Relaxed structures: La3Ta2N5O2

In La3Ta2N5O2, every La atom was replaced by Sc, Y or Lu. Each began in the structure of La3Ta2N5O2, and the atoms and the lattice relaxed within its symmetry.

La3Ta2N5O2 (I4/mmm), unstable to distortion according to a learned potential, relaxed in PBEsol (VASP):
{"group": "I4/mmm", "cell": {"a": 4.053, "c": 20.498}, "sites": [["La", "2a", 0, 0, 0], ["La", "4e", 0, 0, 0.1818], ["N", "2b", 0, 0, 0.5], ["N", "8g", 0, 0.5, 0.1047], ["O", "4e", 0, 0, 0.2951], ["Ta", "4e", 0, 0, 0.4033]]}

Sc3Ta2N5O2 (I4/mmm), unstable to distortion according to a learned potential, relaxed in PBEsol (VASP):
{"group": "I4/mmm", "cell": {"a": 4.007, "c": 18.513}, "sites": [["N", "2b", 0, 0, 0.5], ["N", "8g", 0, 0.5, 0.1149], ["O", "4e", 0, 0, 0.2811], ["Sc", "2a", 0, 0, 0], ["Sc", "4e", 0, 0, 0.1782], ["Ta", "4e", 0, 0, 0.3932]]}

Y3Ta2N5O2 (I4/mmm), unstable to distortion according to a learned potential, relaxed in PBEsol (VASP):
{"group": "I4/mmm", "cell": {"a": 4.006, "c": 19.628}, "sites": [["N", "2b", 0, 0, 0.5], ["N", "8g", 0, 0.5, 0.1094], ["O", "4e", 0, 0, 0.2895], ["Ta", "4e", 0, 0, 0.3994], ["Y", "2a", 0, 0, 0], ["Y", "4e", 0, 0, 0.181]]}

Lu3Ta2N5O2 (I4/mmm), unstable to distortion according to a learned potential, relaxed in PBEsol (VASP):
{"group": "I4/mmm", "cell": {"a": 4.005, "c": 19.271}, "sites": [["Lu", "2a", 0, 0, 0], ["Lu", "4e", 0, 0, 0.1796], ["N", "2b", 0, 0, 0.5], ["N", "8g", 0, 0.5, 0.1109], ["O", "4e", 0, 0, 0.2874], ["Ta", "4e", 0, 0, 0.3975]]}

Y3Ta2N5O2 (I4/mmm), held on the lattice of La3Ta2N5O2, relaxed in r2SCAN (VASP):
{"group": "I4/mmm", "cell": {"a": 4.072, "c": 20.654}, "sites": [["N", "2b", 0, 0, 0.5], ["N", "8g", 0, 0.5, 0.1088], ["O", "4e", 0, 0, 0.2901], ["Ta", "4e", 0, 0, 0.4014], ["Y", "2a", 0, 0, 0], ["Y", "4e", 0, 0, 0.1827]]}

Y3Ta2N5O2 (I4/mmm), held on the lattice of La3Ta2N5O2, relaxed in PBEsol (VASP):
{"group": "I4/mmm", "cell": {"a": 4.052, "c": 20.499}, "sites": [["N", "2b", 0, 0, 0.5], ["N", "8g", 0, 0.5, 0.1098], ["O", "4e", 0, 0, 0.29], ["Ta", "4e", 0, 0, 0.4008], ["Y", "2a", 0, 0, 0], ["Y", "4e", 0, 0, 0.1825]]}
